Crystal record: H2CuTeO5 (P-1)

This crystal was built from H2CuSO5 (P-1) by replacing S by Te.

How was it computed?
Structure relaxed by PBE in the program VASP. Relaxed separately: the machine-learned potential MACE-MPA-0.

Computing times, on virtual CPUs of a shared server
Method | k-points | One run
PBE (VASP) | 6×6×4 | 3.5 min on 8 CPUs
r2SCAN (VASP) | 6×6×4 | 8.4 min on 8 CPUs
MACE-MPA-0 | n/a | under 1 s on 1 CPU
One run is the wall time to compute the 18-atom cell from scratch, at fixed geometry with those k-points, plus any analysis of its bands, orbitals and charges, which differs between methods.

The cell's proportions changed by 28% as it relaxed. The density of states is a broadened average over interpolated bands, and can be 20% or more from the value at the Fermi level itself. The orbitals' densities at the program's own Fermi level add up to more than the PBE density of states. Two such values in three are over 10% too low, and some by half.

Where are the atoms?
The crystal is triclinic (P-1). Its primitive cell in extended XYZ format, in Å:
18
Lattice="5.38 0.4411 0.4763 0.4078 5.8796 0.5375 -2.1669 -2.3948 7.444" pbc="T T T"
H 2.86 0.614 6.04
H 0.76 3.312 2.418
H 4.082 1.085 5.165
H -0.461 2.841 3.292
O 4.248 5.175 1.242
O -0.627 -1.249 7.216
O 1.326 4.857 1.879
O 2.295 -0.931 6.579
O 2.79 1.159 2.761
O 0.831 2.766 5.697
O 3.285 4.02 3.908
O 0.336 -0.094 4.55
O 0.411 2.523 2.923
O 3.21 1.403 5.535
Te 0.626 -1.39 5.829
Te 2.995 5.316 2.629
Cu 1.81 1.963 4.229
Cu 0 0 0

What does the calculation predict?
Method | Formation energy (eV/atom) | Volume per atom (Å³) | Bulk modulus (GPa) | Density of states within 0.4 eV of E_F (states/eV per atom)
PBE | −0.753 | 13.67 | n/a | 0.30
MACE-MPA-0 | −0.947 | 13.21 | 24 | n/a

It has no band gap in PBE, and the states at the Fermi level are mainly Cu d and O p.

What is known of its stability?
At 0 K, MACE-MPA-0 finds no imaginary vibration in a supercell of 72 atoms.